Relaxed structures: MgCd2Se3

In MgCd2Se3, one Se atom in 12 (site 1 of 6) was replaced by N, Cl or Bi. All runs used one cell of 24 atoms, in which the atoms and the lattice relaxed.

MgCd2Se3 (P1), relaxed in r2SCAN:
24
Lattice="-2.4754 4.2974 7.005 2.4758 4.2972 -7.0047 -8.6744 -2.1493 -7.0083" pbc="T T T"
Se -6.201 2.148 -11.448
Cd -3.732 2.148 -10.502
Se -7.5 -0.001 -7.854
Se -3.657 2.148 -7.858
Se -7.5 4.297 -7.854
Se 0.003 4.297 -7.813
Cd -4.97 -0.001 -7.022
Cd -4.97 4.297 -7.022
Se -4.95 0 -4.375
Se -8.677 2.148 -4.443
Se -1.247 2.149 -4.438
Se -4.95 4.297 -4.375
Cd -2.462 0 -3.47
Cd -6.208 2.148 -3.497
Cd 1.232 2.149 -3.504
Cd -2.462 4.297 -3.47
Se -6.133 2.148 -0.853
Se -2.473 4.297 -0.808
Mg -0.01 0 -0.017
Mg -3.69 2.149 -0.014
Mg -0.01 4.297 -0.016
Mg -3.69 6.446 -0.014
Se -3.723 2.149 2.566
Cd -1.244 2.149 3.501

MgCd2Se3 (P1), relaxed in PBEsol:
24
Lattice="-2.4597 4.2738 6.9573 2.4604 4.2735 -6.9568 -8.6195 -2.138 -6.9604" pbc="T T T"
Se -6.162 2.136 -11.359
Cd -3.708 2.136 -10.43
Se -7.436 -0.001 -7.809
Se -3.649 2.136 -7.807
Se -7.436 4.272 -7.809
Se 0.003 4.273 -7.77
Cd -4.936 -0.001 -6.97
Cd -4.936 4.273 -6.97
Se -8.622 2.136 -4.402
Se -1.24 2.137 -4.394
Se -4.921 0 -4.343
Se -4.921 4.273 -4.343
Cd -6.168 2.136 -3.473
Cd 1.226 2.137 -3.482
Cd -2.449 0 -3.449
Cd -2.449 4.273 -3.449
Se -6.109 2.136 -0.85
Se -2.457 4.273 -0.813
Mg -3.672 2.137 -0.014
Mg -0.002 4.274 -0.019
Mg -3.671 6.41 -0.014
Se -3.7 2.137 2.563
Cd -1.234 2.137 3.475
Mg -2.462 4.274 6.938

N substituting for Se (site 1 of 6) in MgCd2Se3 (P1), 1 in 12, relaxed in r2SCAN:
24
Lattice="-2.421 4.1932 6.9085 2.4071 4.1635 -6.8951 -8.5735 -2.0859 -6.9505" pbc="T T T"
Se -6.199 2.161 -11.356
Cd -3.794 2.059 -10.363
Cd -7.385 4.173 -9.891
Se -7.459 -0.001 -7.742
Se -3.719 2.18 -7.747
Se 0.092 4.132 -7.707
N -7.513 4.178 -7.713
Mg -8.396 2.442 -7.091
Cd -5.437 4.189 -7.102
Mg -8.384 5.912 -7.081
Se -8.594 2.029 -4.441
Se -1.219 2.095 -4.408
Se -4.931 4.186 -4.431
Se -4.878 0.003 -4.348
Cd -9.742 4.186 -3.458
Cd -2.475 4.202 -3.458
Cd -6.186 2.106 -3.425
Se -6.042 1.999 -0.804
Se -2.371 4.223 -0.828
Cd -7.365 4.165 -0.095
Mg -3.679 6.288 -0.059
Mg -3.532 2.078 -0.017
Se -3.525 2.1 2.548
Cd -4.84 4.166 3.48

N substituting for Se (site 1 of 6) in MgCd2Se3 (P1), 1 in 12, relaxed in PBEsol:
24
Lattice="-2.4065 4.1744 6.8526 2.3942 4.1416 -6.8367 -8.5188 -2.0795 -6.8914" pbc="T T T"
Se -6.167 2.151 -11.254
Cd -3.773 2.045 -10.278
Cd -7.327 4.149 -9.815
Se -7.412 -0.005 -7.672
Se -3.712 2.166 -7.68
N -7.441 4.153 -7.657
Se 0.1 4.112 -7.641
Mg -8.326 2.425 -7.035
Cd -5.389 4.167 -7.036
Mg -8.313 5.878 -7.023
Se -8.546 2.011 -4.397
Se -1.208 2.083 -4.354
Se -4.9 4.165 -4.389
Se -4.853 0.001 -4.309
Cd -6.15 2.096 -3.402
Cd -9.672 4.161 -3.426
Cd -2.459 4.18 -3.43
Se -6.021 1.986 -0.798
Se -2.347 4.199 -0.823
Cd -7.322 4.142 -0.093
Mg -3.66 6.255 -0.059
Mg -3.52 2.069 -0.016
Se -3.504 2.093 2.545
Cd -4.817 4.147 3.452

Cl substituting for Se (site 1 of 6) in MgCd2Se3 (P1), 1 in 12, relaxed in r2SCAN:
24
Lattice="-2.5285 4.3081 7.054 2.5248 4.3199 -7.0625 -8.7497 -2.1464 -7.0233" pbc="T T T"
Se -6.226 2.122 -11.51
Cd -3.737 2.2 -10.576
Se -7.584 0.006 -7.864
Se -3.664 2.113 -7.922
Se 0.017 4.315 -7.861
Cl -7.72 4.33 -7.817
Mg 2.47 4.319 -7.065
Cd -5.033 0.006 -7.022
Cd -4.638 4.323 -6.923
Se -1.275 2.166 -4.475
Se -4.981 0.007 -4.382
Se -8.752 2.22 -4.448
Se -5.02 4.319 -4.35
Cd -2.482 0.02 -3.481
Cd -6.265 2.133 -3.516
Cd 1.193 2.165 -3.52
Cd -2.504 4.302 -3.475
Se -6.184 2.21 -0.862
Se -2.472 4.32 -0.798
Mg -3.727 2.174 -0.003
Mg -0.026 4.316 -0.001
Mg -3.733 6.454 -0.009
Se -3.821 2.15 2.596
Cd -1.276 2.157 3.238

Cl substituting for Se (site 1 of 6) in MgCd2Se3 (P1), 1 in 12, relaxed in PBEsol:
24
Lattice="-2.498 4.2907 6.9942 2.4944 4.3038 -7.0034 -8.6931 -2.1374 -6.9814" pbc="T T T"
Se -6.197 2.111 -11.42
Cd -3.728 2.202 -10.499
Se -3.674 2.108 -7.864
Se -7.525 0.005 -7.82
Cl -7.623 4.313 -7.805
Se 0.006 4.296 -7.801
Cd -5.01 0.005 -6.97
Cd -4.592 4.311 -6.852
Se -4.948 0.008 -4.351
Se -8.696 2.213 -4.417
Se -1.276 2.159 -4.425
Se -4.999 4.304 -4.303
Cd -2.469 0.025 -3.451
Cd -6.228 2.117 -3.503
Cd 1.177 2.157 -3.49
Cd -2.497 4.281 -3.449
Se -6.158 2.202 -0.868
Se -2.452 4.305 -0.8
Mg -3.704 2.165 -0.007
Mg -0.004 4.315 -0.013
Mg -3.716 6.429 -0.016
Mg -0.038 8.578 -0.024
Se -3.804 2.14 2.589
Cd -1.268 2.146 3.167

Bi substituting for Se (site 1 of 6) in MgCd2Se3 (P1), 1 in 12, spin-polarized, relaxed in r2SCAN:
24
Lattice="-2.4711 4.3267 6.9993 2.4652 4.3288 -7.0027 -8.8619 -2.1551 -7.0796" pbc="T T T"
Se -6.361 2.177 -11.5
Se -7.642 0.001 -7.945
Se -3.68 2.112 -7.915
Se -0.147 4.367 -7.854
Bi -7.61 4.346 -7.801
Cd -5.09 0.015 -7.073
Cd -4.92 4.299 -7.047
Se -8.825 2.18 -4.488
Se -5.062 0.009 -4.425
Se -1.281 2.166 -4.446
Se -4.984 4.333 -4.377
Cd -6.311 2.187 -3.576
Cd -6.312 6.482 -3.572
Cd -2.549 0.006 -3.529
Cd 1.213 2.17 -3.54
Cd -2.498 4.334 -3.478
Se -6.234 2.206 -0.929
Se -2.551 4.297 -0.814
Mg -3.837 2.186 -0.068
Mg -0.196 0.183 0.011
Mg -0.148 4.137 0.036
Mg -3.727 6.478 -0.037
Se -3.794 2.173 2.513
Cd -1.294 2.172 3.44

Bi substituting for Se (site 1 of 6) in MgCd2Se3 (P1), 1 in 12, spin-polarized, relaxed in PBEsol:
24
Lattice="-2.4455 4.3035 6.9459 2.4394 4.2999 -6.9459 -8.8151 -2.1447 -7.0408" pbc="T T T"
Se -6.331 2.163 -11.41
Se -7.576 -0.004 -7.912
Se -3.68 2.097 -7.867
Bi -7.572 4.322 -7.737
Cd -5.063 0.013 -7.025
Cd -4.899 4.265 -6.995
Se -8.771 2.162 -4.454
Se -5.032 0.008 -4.397
Se -1.275 2.154 -4.4
Se -4.956 4.306 -4.349
Cd -6.274 2.172 -3.563
Cd -6.275 6.443 -3.556
Cd -2.535 0.004 -3.513
Cd -2.488 4.308 -3.455
Se -2.606 0.041 -0.864
Se -6.221 2.188 -0.937
Se -2.539 4.269 -0.819
Mg -3.83 2.173 -0.075
Mg -0.199 0.193 0.008
Mg -0.142 4.103 0.03
Mg -3.706 6.44 -0.04
Se -3.759 2.16 2.503
Cd -1.28 2.158 3.425
Cd -1.239 6.458 3.426
